Crystal record: Au2In3 (P63/mmc)

The starting structure is a calculated one from the Alexandria database (agm002217059).

How was it computed?
VASP relaxed the cell in r2SCAN, with PBE PAW potentials (In_d, Au), a 450 eV cutoff, Gaussian smearing of 0.1 eV. A copy was also relaxed with PBEsol (VASP), the machine-learned potential PET-OMAD-S and mBEEF (VASP).

Computing times, on virtual CPUs of a shared AMD EPYC server
Method | k-points | One run
r2SCAN (VASP) | 8×8×2 | not given
r2SCAN (GPAW) | 8×8×2 | 7.3 min on 8 CPUs
PBEsol (VASP) | 8×8×2 | not given
r2SCAN+D3(BJ) (VASP) | 8×8×2 | not given
mBEEF (VASP) | 8×8×2 | not given
HSE06 (VASP) | 12×12×4 | not given
PET-OMAD-S | n/a | under 1 s on 1 CPU
One run is the wall time to compute the 10-atom cell from scratch, at fixed geometry with those k-points, plus any analysis of its bands, orbitals and charges, which differs between methods. HSE06 (VASP) takes its exact exchange from every second k-point along each axis.

mBEEF is a meta-GGA that was fitted to molecules, solids and adsorption together. The density of states is a broadened average over interpolated bands, and can be 20% or more from the value at the Fermi level itself.

What does the calculation predict?
Property | r2SCAN | PBEsol | PET-OMAD-S | mBEEF
Formation energy (eV/atom) | −0.299 | −0.241 | −0.221 | −0.364
Volume per atom (Å³) | 23.27 | 22.78 | 22.84 | 22.81
Bulk modulus (GPa) | n/a | 80 | 72 | n/a
Density of states at E_F (states/eV per atom) | 0.35 | 0.36 | n/a | 0.34
Highest phonon at Γ (cm⁻¹) | n/a | 143 | 140 | n/a

It has no band gap in r2SCAN. It has none in HSE06 either.

What is known of its stability?
At 0 K, PBEsol finds no imaginary vibration at the zone centre.

Where are the atoms?
data_Au2In3
_symmetry_space_group_name_H-M 'P63/mmc'
_symmetry_Int_Tables_number 194
_cell_length_a 4.488
_cell_length_b 4.488
_cell_length_c 13.336
_cell_angle_alpha 90
_cell_angle_beta 90
_cell_angle_gamma 120
loop_
_atom_site_label
_atom_site_fract_x
_atom_site_fract_y
_atom_site_fract_z
In1 0 0 0.25
In2 0.6667 0.3333 0.0698
Au1 0.3333 0.6667 0.1446